Ba6SrCa2Zn3 (Cmm2)

Ba6SrCa2Zn3 was derived from Ba2SrZn (P4mm) by replacing 66.7% of the Sr by Ca in an ordered pattern.

How was it computed?
The geometry is from r2SCAN (500 eV cutoff) under symmetry constraints. Values from the hybrid HISS+SOC, PBEsol and the machine-learned potential PET-OMAD-S follow a separate relaxation.

Computing times, on virtual CPUs of a shared AMD EPYC server
Method | k-points | One run
r2SCAN | 5×5×3 | 2.2 min on 1 CPU
PBEsol | 5×5×3 | 85 s on 1 CPU
HISS+SOC | 5×5×3 | 7.3 min on 16 CPUs
PET-OMAD-S | n/a | under 1 s on 1 CPU
One run is the wall time to compute the 12-atom cell from scratch, at fixed geometry with those k-points, plus any analysis of its bands, orbitals and charges, which differs between methods.

HISS+SOC tends to make a metal's bands too wide and its moments too large, so a GGA is often nearer to measurement. HISS is a doubly range-separated hybrid on PBE, with exact exchange only at middle range. The density of states is a broadened average over interpolated bands, and can be 20% or more from the value at the Fermi level itself.

What does the calculation predict?
Property | Method and value
Formation energy (eV/atom) | r2SCAN gives −0.067, PBEsol gives −0.058, PET-OMAD-S gives −0.058
Volume per atom (Å³) | r2SCAN gives 44.26, HISS+SOC gives 46.39, PBEsol gives 40.29, PET-OMAD-S gives 40.46
Bulk modulus (GPa) | PBEsol gives 15, PET-OMAD-S gives 13
Density of states within 0.4 eV of E_F (states/eV per atom) | r2SCAN gives 1.12, HISS+SOC gives 0.99, PBEsol gives 1.17
Shear modulus (GPa) | PBEsol gives 11, PET-OMAD-S gives 10
Debye temperature from elasticity (K) | PBEsol gives 155, PET-OMAD-S gives 151

It has no band gap in r2SCAN. It has none in HISS+SOC either.

What is known of its stability?
At 0 K, r2SCAN finds no imaginary vibration at the zone centre.

Where are the atoms?
Orthorhombic, Cmm2 (No. 35), with a = 5.686 Å, b = 17.100 Å, c = 10.925 Å
Zn 4e (0, 0.1691, 0.8012), 2b (0, 1/2, 0.8037)
Ca 4e (0, 0.3315, 0.6568)
Sr 2a (0, 0, 0.6493)
Ba 4e (0, 0.3330, 0.9936), 2a (0, 0, 0.9914), 4e (0, 0.1683, 0.3479), 2b (0, 1/2, 0.3414)